Relaxed structures: Y2Sc3In2N7

In Y2Sc3In2N7, one N atom in 21 (site 3 of 7) was replaced by O, S or As. All runs used one cell of 42 atoms, in which the atoms and the lattice relaxed.

Y2Sc3In2N7 (R3m), relaxed in r2SCAN+D3(BJ):
{"group": "R3m", "cell": {"a": 3.301, "c": 55.678}, "sites": [["In", "3a", 0, 0, 0.1437], ["In", "3a", 0, 0, 0.7125], ["N", "3a", 0, 0, 0.0699], ["N", "3a", 0, 0, 0.2129], ["N", "3a", 0, 0, 0.355], ["N", "3a", 0, 0, 0.5012], ["N", "3a", 0, 0, 0.6434], ["N", "3a", 0, 0, 0.7863], ["N", "3a", 0, 0, 0.931], ["Sc", "3a", 0, 0, 0.2873], ["Sc", "3a", 0, 0, 0.8565], ["Sc", "3a", 0, 0, 0.9997], ["Y", "3a", 0, 0, 0.4281], ["Y", "3a", 0, 0, 0.572]]}

O substituting for N (site 3 of 7) in Y2Sc3In2N7 (R3m), 1 in 21, relaxed in r2SCAN:
42
Lattice="0 -5.733 -0.0028 -4.9629 2.8665 0.0014 0 1.902 -18.6291" pbc="T T T"
N -3.309 -1.915 -17.407
N 0 -1.915 -17.403
N -1.654 0.951 -17.405
In -1.655 -2.872 -16.081
In -3.308 -0.006 -16.08
In 0 -0.006 -16.08
N 0 -3.828 -14.707
N -1.655 -0.961 -14.705
N -3.308 1.906 -14.703
Y -3.309 -1.917 -13.345
Y 0 -1.918 -13.346
Y -1.653 0.95 -13.344
N -1.654 -2.874 -11.924
N -3.309 -0.007 -11.922
N 0 -0.006 -11.923
In 0 -3.829 -10.596
In -1.654 -0.962 -10.616
In -3.309 1.904 -10.615
N -3.311 -1.918 -9.224
N 0 -1.92 -9.225
N -1.652 0.948 -9.222
Sc -1.711 -2.831 -8.027
Sc 0 -0.066 -8.026
Sc -3.252 0.035 -8.025
N -1.655 -0.963 -6.756
N -3.308 1.904 -6.754
O 0 -3.828 -6.733
Y -3.3 -1.919 -5.258
Y 0 -1.902 -5.257
Y -1.663 0.948 -5.256
N -1.662 -2.862 -3.88
N -3.301 0.005 -3.878
N 0 -0.008 -3.876
Sc 0 -3.829 -2.576
Sc -1.654 -0.961 -2.571
Sc -3.309 1.905 -2.57
N -3.308 -1.907 -1.298
N 0 -1.909 -1.297
N -1.655 0.96 -1.296
Sc -1.653 -2.874 -0.035
Sc -3.31 -0.007 -0.033
Sc 0 -0.005 -0.032

O substituting for N (site 3 of 7) in Y2Sc3In2N7 (R3m), 1 in 21, relaxed in PBEsol (doubtful: it relaxed to a cell whose proportions differ from the given one's by over 8%):
42
Lattice="0 -5.7054 -0.0027 -4.9388 2.8527 0.0014 0.0002 1.893 -18.491" pbc="T T T"
N -3.293 -1.906 -17.292
N 0 -1.906 -17.286
N -1.646 0.946 -17.291
In -1.647 -2.858 -15.964
In -3.292 -0.006 -15.963
In 0 -0.005 -15.963
N 0 -3.81 -14.593
N -1.647 -0.956 -14.591
N -3.292 1.897 -14.589
Y -3.293 -1.907 -13.247
Y 0 -1.909 -13.247
Y -1.645 0.945 -13.245
N -1.646 -2.86 -11.844
N -3.293 -0.007 -11.843
N 0 -0.006 -11.843
In 0 -3.81 -10.516
In -1.646 -0.958 -10.534
In -3.292 1.895 -10.533
N -3.296 -1.908 -9.141
N 0 -1.912 -9.143
N -1.643 0.945 -9.14
Sc -1.702 -2.82 -7.961
Sc 0 -0.065 -7.961
Sc -3.237 0.033 -7.96
O 0 -3.81 -6.679
N -1.647 -0.958 -6.701
N -3.291 1.895 -6.699
Y -3.286 -1.908 -5.217
Y 0 -1.895 -5.217
Y -1.653 0.944 -5.216
N -1.656 -2.847 -3.848
N -3.283 0.005 -3.846
N 0 -0.009 -3.844
Sc 0 -3.81 -2.558
Sc -1.645 -0.956 -2.554
Sc -3.293 1.896 -2.553
N -3.292 -1.898 -1.292
N 0 -1.9 -1.292
N -1.647 0.955 -1.291
Sc -1.644 -2.859 -0.039
Sc -3.294 -0.006 -0.038
Sc 0 -0.003 -0.037

O substituting for N (site 3 of 7) in Y2Sc3In2N7 (R3m), 1 in 21, relaxed in r2SCAN+D3(BJ):
42
Lattice="0 -5.7136 -0.0026 -4.9462 2.8568 0.0013 0 1.8962 -18.5497" pbc="T T T"
N -3.297 -1.909 -17.333
N 0 -1.909 -17.328
N -1.649 0.948 -17.332
In -1.649 -2.862 -16.014
In -3.297 -0.005 -16.013
In 0 -0.005 -16.013
N 0 -3.815 -14.648
N -1.649 -0.957 -14.646
N -3.297 1.9 -14.645
Y -3.299 -1.91 -13.289
Y 0 -1.912 -13.29
Y -1.648 0.947 -13.288
N -1.649 -2.863 -11.874
N -3.297 -0.006 -11.873
N 0 -0.007 -11.873
In -1.649 -0.959 -10.569
In -3.297 1.898 -10.568
In 0 -3.815 -10.549
N -3.298 -1.912 -9.183
N 0 -1.912 -9.184
N -1.648 0.945 -9.181
Sc -1.704 -2.824 -7.991
Sc 0 -0.066 -7.99
Sc -3.242 0.032 -7.99
O 0 -3.815 -6.703
N -1.65 -0.959 -6.726
N -3.296 1.898 -6.725
Y -3.29 -1.912 -5.234
Y 0 -1.897 -5.234
Y -1.656 0.945 -5.233
N -1.657 -2.852 -3.86
N -3.289 0.005 -3.859
N 0 -0.008 -3.857
Sc 0 -3.814 -2.564
Sc -1.648 -0.957 -2.56
Sc -3.298 1.9 -2.558
N -3.296 -1.901 -1.292
N 0 -1.902 -1.292
N -1.65 0.956 -1.291
Sc -1.647 -2.862 -0.034
Sc -3.299 -0.005 -0.033
Sc 0 -0.002 -0.032

S substituting for N (site 3 of 7) in Y2Sc3In2N7 (R3m), 1 in 21, relaxed in r2SCAN:
42
Lattice="0 -5.7817 -0.0013 -5.0061 2.8909 0.0007 0 1.9229 -18.7671" pbc="T T T"
Sc -1.668 -0.973 -18.759
Sc -3.338 1.918 -18.758
Sc 0 1.921 -18.759
N -3.337 -1.929 -17.516
N 0 -1.929 -17.529
N -1.669 0.962 -17.516
In -1.67 -2.894 -16.189
In -3.336 -0.003 -16.188
In 0 -0.003 -16.188
N 0 -3.855 -14.834
N -1.667 -0.967 -14.831
N -3.339 1.924 -14.831
Y -3.341 -1.928 -13.467
Y 0 -1.934 -13.466
Y -1.665 0.963 -13.466
N -1.667 -2.895 -12.068
N -3.339 -0.004 -12.067
N 0 -0.002 -12.068
In -1.669 -0.967 -10.773
In -3.337 1.924 -10.773
In 0 -3.858 -10.683
N -3.341 -1.93 -9.387
N 0 -1.935 -9.385
N -1.665 0.961 -9.387
Sc -1.848 -2.786 -8.154
Sc 0 -0.206 -8.156
Sc -3.159 0.105 -8.153
S 0 -3.858 -6.838
N -1.668 -0.966 -6.821
N -3.338 1.925 -6.821
Y -3.252 -1.977 -5.198
Y 0 -1.832 -5.2
Y -1.754 0.914 -5.197
N -1.643 -2.905 -3.831
N -3.363 -0.014 -3.831
N 0 0.031 -3.834
Sc 0 -3.858 -2.556
Sc -1.669 -0.967 -2.507
Sc -3.337 1.924 -2.506
N -3.331 -1.93 -1.262
N 0 -1.916 -1.264
N -1.675 0.961 -1.261

S substituting for N (site 3 of 7) in Y2Sc3In2N7 (R3m), 1 in 21, relaxed in PBEsol (doubtful: it relaxed to a cell whose proportions differ from the given one's by over 8%):
42
Lattice="0 -5.752 -0.0014 -4.9802 2.876 0.0007 0.0001 1.9127 -18.6251" pbc="T T T"
Sc -1.659 -0.967 -18.622
Sc -3.32 1.909 -18.621
Sc 0 1.911 -18.622
N -3.32 -1.92 -17.397
N 0 -1.92 -17.41
N -1.66 0.956 -17.397
In -1.662 -2.879 -16.069
In -3.319 -0.003 -16.068
In 0 -0.003 -16.068
N 0 -3.836 -14.716
N -1.659 -0.962 -14.713
N -3.321 1.914 -14.712
Y -3.324 -1.918 -13.365
Y 0 -1.925 -13.365
Y -1.656 0.958 -13.365
N -1.659 -2.88 -11.984
N -3.321 -0.004 -11.984
N 0 -0.002 -11.984
In -1.66 -0.962 -10.689
In -3.32 1.914 -10.688
In 0 -3.838 -10.602
N -3.328 -1.916 -9.302
N 0 -1.93 -9.299
N -1.652 0.96 -9.301
Sc -1.835 -2.774 -8.087
Sc 0 -0.203 -8.089
Sc -3.145 0.102 -8.086
S 0 -3.838 -6.784
N -1.659 -0.961 -6.765
N -3.321 1.915 -6.764
Y -3.239 -1.966 -5.158
Y 0 -1.826 -5.16
Y -1.742 0.91 -5.158
N -1.634 -2.891 -3.8
N -3.347 -0.015 -3.8
N 0 0.031 -3.802
Sc 0 -3.838 -2.536
Sc -1.66 -0.962 -2.491
Sc -3.319 1.914 -2.491
N -3.314 -1.92 -1.256
N 0 -1.906 -1.258
N -1.667 0.956 -1.256

S substituting for N (site 3 of 7) in Y2Sc3In2N7 (R3m), 1 in 21, relaxed in r2SCAN+D3(BJ):
42
Lattice="0 -5.7607 -0.0011 -4.9877 2.8803 0.0006 0 1.9166 -18.6914" pbc="T T T"
Sc -1.661 -0.967 -18.683
Sc -3.326 1.913 -18.683
Sc 0 1.916 -18.683
N 0 -1.922 -17.458
N -3.325 -1.922 -17.447
N -1.663 0.958 -17.446
In -1.664 -2.882 -16.125
In -3.324 -0.002 -16.125
In 0 -0.003 -16.125
N 0 -3.842 -14.777
N -1.662 -0.963 -14.772
N -3.325 1.918 -14.772
Y -3.33 -1.92 -13.412
Y 0 -1.928 -13.412
Y -1.658 0.96 -13.412
N -1.662 -2.883 -12.019
N -3.325 -0.003 -12.018
N 0 -0.003 -12.018
In -1.663 -0.963 -10.729
In -3.325 1.918 -10.728
In 0 -3.843 -10.642
N -3.329 -1.921 -9.348
N 0 -1.928 -9.346
N -1.658 0.959 -9.348
Sc -1.839 -2.778 -8.121
Sc 0 -0.203 -8.123
Sc -3.149 0.103 -8.12
S 0 -3.843 -6.809
N -1.662 -0.962 -6.794
N -3.326 1.918 -6.793
Y -3.241 -1.97 -5.177
Y 0 -1.825 -5.178
Y -1.747 0.91 -5.176
N -1.637 -2.895 -3.813
N -3.351 -0.015 -3.812
N 0 0.031 -3.814
Sc 0 -3.843 -2.544
Sc -1.663 -0.963 -2.497
Sc -3.325 1.917 -2.496
N -3.318 -1.923 -1.258
N 0 -1.909 -1.26
N -1.67 0.957 -1.258

As substituting for N (site 3 of 7) in Y2Sc3In2N7 (R3m), 1 in 21, relaxed in r2SCAN:
42
Lattice="0 -5.8042 -0.0001 -5.0265 2.9021 0 0 1.9345 -18.813" pbc="T T T"
Sc 0 -3.865 -18.77
Sc -1.672 -0.97 -18.77
Sc -3.355 1.932 -18.77
N -3.351 -1.935 -17.575
N 0 -1.935 -17.578
N -1.676 0.967 -17.575
In -1.678 -2.902 -16.206
In -3.349 0 -16.206
In 0 0 -16.206
N 0 -3.869 -14.895
N -1.675 -0.968 -14.891
N -3.351 1.934 -14.891
Y -3.356 -1.932 -13.489
Y 0 -1.94 -13.49
Y -1.671 0.97 -13.489
N -1.674 -2.903 -12.136
N -3.353 -0.001 -12.136
N 0 0.002 -12.136
In -1.675 -0.967 -10.81
In -3.351 1.935 -10.81
In 0 -3.869 -10.695
N -3.345 -1.937 -9.462
N 0 -1.928 -9.462
N -1.681 0.965 -9.462
Sc -1.868 -2.792 -8.185
Sc 0 -0.223 -8.184
Sc -3.158 0.111 -8.185
As 0 -3.869 -6.86
N -1.676 -0.967 -6.825
N -3.351 1.935 -6.825
Y -3.257 -1.989 -5.211
Y 0 -1.827 -5.21
Y -1.769 0.913 -5.211
N -1.665 -2.908 -3.801
N -3.362 -0.006 -3.801
N 0 0.012 -3.801
Sc 0 -3.87 -2.536
Sc -1.675 -0.967 -2.486
Sc -3.351 1.935 -2.485
N -3.346 -1.938 -1.258
N 0 -1.929 -1.258
N -1.68 0.964 -1.258

As substituting for N (site 3 of 7) in Y2Sc3In2N7 (R3m), 1 in 21, relaxed in PBEsol (doubtful: it relaxed to a cell whose proportions differ from the given one's by over 8%):
42
Lattice="0.0001 -5.7748 -0.0002 -5.0011 2.8874 0.0001 -0.0001 1.9241 -18.666" pbc="T T T"
Sc 0 -3.848 -18.628
Sc -1.664 -0.966 -18.629
Sc -3.337 1.922 -18.628
N -3.334 -1.926 -17.451
N 0 -1.926 -17.455
N -1.667 0.961 -17.451
In -1.669 -2.888 -16.083
In -3.332 -0.001 -16.083
In 0 -0.001 -16.083
N 0 -3.85 -14.773
N -1.667 -0.963 -14.768
N -3.335 1.924 -14.768
Y -3.339 -1.923 -13.385
Y 0 -1.931 -13.385
Y -1.662 0.965 -13.385
N -1.666 -2.889 -12.049
N -3.336 -0.001 -12.049
N 0 0.002 -12.049
In -1.667 -0.962 -10.725
In -3.334 1.925 -10.725
In 0 -3.85 -10.61
N -3.334 -1.924 -9.375
N 0 -1.924 -9.375
N -1.667 0.963 -9.375
Sc -1.862 -2.775 -8.116
Sc 0 -0.226 -8.115
Sc -3.138 0.113 -8.115
As 0 -3.85 -6.807
N -1.667 -0.962 -6.771
N -3.334 1.925 -6.771
Y -3.242 -1.979 -5.164
Y 0 -1.819 -5.164
Y -1.759 0.909 -5.164
N -1.655 -2.894 -3.77
N -3.346 -0.007 -3.77
N 0 0.014 -3.77
Sc 0 -3.85 -2.513
Sc -1.667 -0.963 -2.468
Sc -3.334 1.924 -2.468
N -3.33 -1.927 -1.252
N 0 -1.92 -1.252
N -1.671 0.96 -1.251

As substituting for N (site 3 of 7) in Y2Sc3In2N7 (R3m), 1 in 21, relaxed in r2SCAN+D3(BJ):
42
Lattice="0 -5.7834 -0.0002 -5.0085 2.8917 0.0001 0 1.9272 -18.7421" pbc="T T T"
Sc 0 -3.853 -18.7
Sc -1.666 -0.967 -18.701
Sc -3.342 1.925 -18.701
N -3.339 -1.929 -17.509
N 0 -1.929 -17.513
N -1.67 0.963 -17.509
In -1.671 -2.892 -16.148
In -3.337 -0.001 -16.148
In 0 -0.001 -16.148
N 0 -3.856 -14.839
N -1.669 -0.964 -14.836
N -3.339 1.927 -14.836
Y -3.344 -1.925 -13.439
Y 0 -1.934 -13.44
Y -1.665 0.966 -13.439
N -1.668 -2.893 -12.089
N -3.34 -0.001 -12.088
N 0 0.002 -12.088
In -1.669 -0.964 -10.768
In -3.339 1.928 -10.768
In 0 -3.855 -10.658
N -3.336 -1.929 -9.426
N 0 -1.924 -9.426
N -1.673 0.963 -9.426
Sc -1.859 -2.783 -8.155
Sc 0 -0.219 -8.154
Sc -3.149 0.109 -8.155
As 0 -3.856 -6.833
N -1.669 -0.964 -6.8
N -3.339 1.928 -6.8
Y -3.245 -1.983 -5.19
Y 0 -1.819 -5.19
Y -1.764 0.909 -5.19
N -1.658 -2.899 -3.785
N -3.351 -0.007 -3.785
N 0 0.013 -3.785
Sc 0 -3.856 -2.526
Sc -1.669 -0.964 -2.476
Sc -3.339 1.927 -2.476
N -3.334 -1.931 -1.253
N 0 -1.923 -1.253
N -1.674 0.961 -1.253
